Nb3VS8 (Pmm2)

This crystal was derived from W3VS8 (Pmm2; itself made from WS2 by substitution) by replacing W by Nb.

Our DFT code relaxed the cell in PBE+D3(BJ), with our DFT code's soft PAW datasets, plane waves to 420 eV, Gaussian smearing of 0.1 eV. That geometry also served for LDA (VASP).

Computing times, on virtual CPUs of a shared Intel Xeon (Granite Rapids) server
Method | k-points | One run
PBE+D3(BJ) (our DFT code) | 10×3×6 | 1.8 min on 6 CPUs
LDA (VASP) | 10×3×6 | not given
One run is the wall time to compute the 12-atom cell from scratch, at fixed geometry with those k-points, plus any analysis of its bands, orbitals and charges, which differs between methods.

The density of states is a broadened average over interpolated bands, and can be 20% or more from the value at the Fermi level itself. The formation energy's elemental references include the S8 molecule. The spins were started parallel, and another order may lie lower.

{"space_group": "Pmm2 (No. 25)", "abc_angstrom": [3.273, 11.815, 5.664], "angles": [90, 90, 90], "sites": [["S", "2h", 0.5, 0.37, 0.1569], ["S", "2h", 0.5, 0.1334, 0.8327], ["S", "2g", 0, 0.3739, 0.677], ["S", "2g", 0, 0.1335, 0.333], ["V", "1d", 0.5, 0.5, 0.8349], ["Nb", "1c", 0.5, 0, 0.1666], ["Nb", "1a", 0, 0, 0.6658], ["Nb", "1b", 0, 0.5, 0.3334]]}

Property | PBE+D3(BJ) | LDA
Formation energy (eV/atom) | −1.117 | n/a
Spin moment per atom (μB) | 0.15 | 0.05
Volume per atom (Å³) | 18.26 | n/a
Density of states within 0.4 eV of E_F (states/eV per atom) | 0.58 | 0.69

It has no band gap in PBE+D3(BJ), and the states at the Fermi level are mainly Nb d and S p. r2SCAN in our DFT code has no result, as its electronic state failed the program's own checks.